Trigonal TiCu3Ni2 from first principles

TiCu3Ni2 was modelled from TiCu5 (F-43m) by replacing 40% of the Cu by Ni in an ordered pattern.

How was it computed?
Our DFT code relaxed the cell in r2SCAN, with our DFT code's soft PAW datasets, plane waves to 500 eV, Gaussian smearing of 0.1 eV. A copy was also relaxed with the machine-learned potential SevenNet-l3i5 and LDA (VASP).

Computing times, on virtual CPUs of a shared AMD EPYC server
Method | k-points | One run
r2SCAN (our DFT code) | 10×10×10 | 79 s on 1 CPU
LDA (VASP) | 10×10×10 | not given
OFR2 (VASP) | 10×10×10 | not given
SevenNet-l3i5 | n/a | under 1 s on 1 CPU
One run is the wall time to compute the 6-atom cell from scratch, at fixed geometry with those k-points, plus any analysis of its bands, orbitals and charges, which differs between methods.

The properties listed below are for a state with no moment on Ni. The density of states is a broadened average over interpolated bands, and can be 20% or more from the value at the Fermi level itself.

What does the calculation predict?
Formation energy (eV/atom): r2SCAN gives −0.079, SevenNet-l3i5 gives −0.142, LDA gives −0.105
Volume per atom (Å³): r2SCAN gives 12.00, SevenNet-l3i5 gives 12.38, LDA gives 11.52
Bulk modulus (GPa): r2SCAN gives 180, SevenNet-l3i5 gives 193
Density of states within 0.4 eV of E_F (states/eV per atom): r2SCAN gives 0.63, LDA gives 0.62
Shear modulus (GPa): r2SCAN gives 74, SevenNet-l3i5 gives 61
Debye temperature from elasticity (K): r2SCAN gives 436, SevenNet-l3i5 gives 402

It has no band gap in r2SCAN.

What is known of its stability?
At 0 K, PBEsol in our DFT code finds no imaginary vibration at the zone centre. Its r2SCAN energy of mixing from TiCu5 and TiNi5 in the F-43m structure is +12 meV/atom.

Where are the atoms?
data_TiCu3Ni2
_symmetry_space_group_name_H-M 'R3m'
_symmetry_Int_Tables_number 160
_cell_length_a 4.656
_cell_length_b 4.656
_cell_length_c 11.503
_cell_angle_alpha 90
_cell_angle_beta 90
_cell_angle_gamma 120
loop_
_atom_site_label
_atom_site_fract_x
_atom_site_fract_y
_atom_site_fract_z
Ti1 0 0 0.0026
Ni1 0 0 0.7512
Cu1 0.1674 0.3347 0.2073
Ni2 0 0 0.3741